Computed properties of RbKAgP (Ama2)

The starting structure is a calculated one from the Open Quantum Materials Database.

Method
We optimised the atoms and lattice with plane-wave HSE06 in VASP, keeping the symmetry. We then ran SCAN (GPAW) on the result. For comparison we relaxed it with r2SCAN (VASP) and the machine-learned potential PET-OMat-S.

Computing times, on virtual CPUs of a shared Intel Xeon server
Method | k-points | One run
HSE06 (VASP) | 3×3×3 | not given
r2SCAN (VASP) | 4×4×4 | not given
SCAN (GPAW) | 4×4×4 | 1.9 min on 8 CPUs
TASK (GPAW) | 4×4×4 | 2.1 min on 8 CPUs
PBE0 (VASP) | 2×2×2 | not given
PET-OMat-S | n/a | under 1 s on 1 CPU
One run is the wall time to compute the 8-atom cell from scratch, at fixed geometry with those k-points, plus any analysis of its bands, orbitals and charges, which differs between methods. Semilocal runs correct the energies, forces and stresses of HSE06 (VASP) for a coarse k-mesh, and a single run's time leaves them out.

The formation energy's elemental references include orthorhombic P. The HSE06 k-mesh is coarse, which can put its gap about 0.05 eV off.

Structure
data_RbKAgP
_symmetry_space_group_name_H-M 'Ama2'
_symmetry_Int_Tables_number 40
_cell_length_a 6.11
_cell_length_b 7.84
_cell_length_c 10.146
_cell_angle_alpha 90
_cell_angle_beta 90
_cell_angle_gamma 90
loop_
_atom_site_label
_atom_site_fract_x
_atom_site_fract_y
_atom_site_fract_z
P1 0.75 0.2445 0.3313
K1 0.25 0.3597 0.158
Rb1 0.25 0.3607 0.4988
Ag1 0 0 0.3279

Properties
Band gap (eV): HSE06 gives 1.87, r2SCAN gives 1.48, SCAN gives 1.45
Formation energy (eV/atom): HSE06 gives −0.349, r2SCAN gives −0.424, PET-OMat-S gives −0.332
Volume per atom (Å³): HSE06 gives 30.37, r2SCAN gives 29.79, PET-OMat-S gives 31.04
Bulk modulus (GPa): PET-OMat-S gives 20
Harmonic-mean electron mass (m_e): HSE06 gives 0.466, r2SCAN gives 0.420

In HSE06 the gap is nearly direct. PBE0 typically makes a semiconductor's gap 0.5 eV too wide. The hybrid PBE0 in the program VASP disagrees on the band gap, giving 2.52 eV.

Stability
At 0 K, PET-OMat-S finds no imaginary vibration in a supercell of 64 atoms.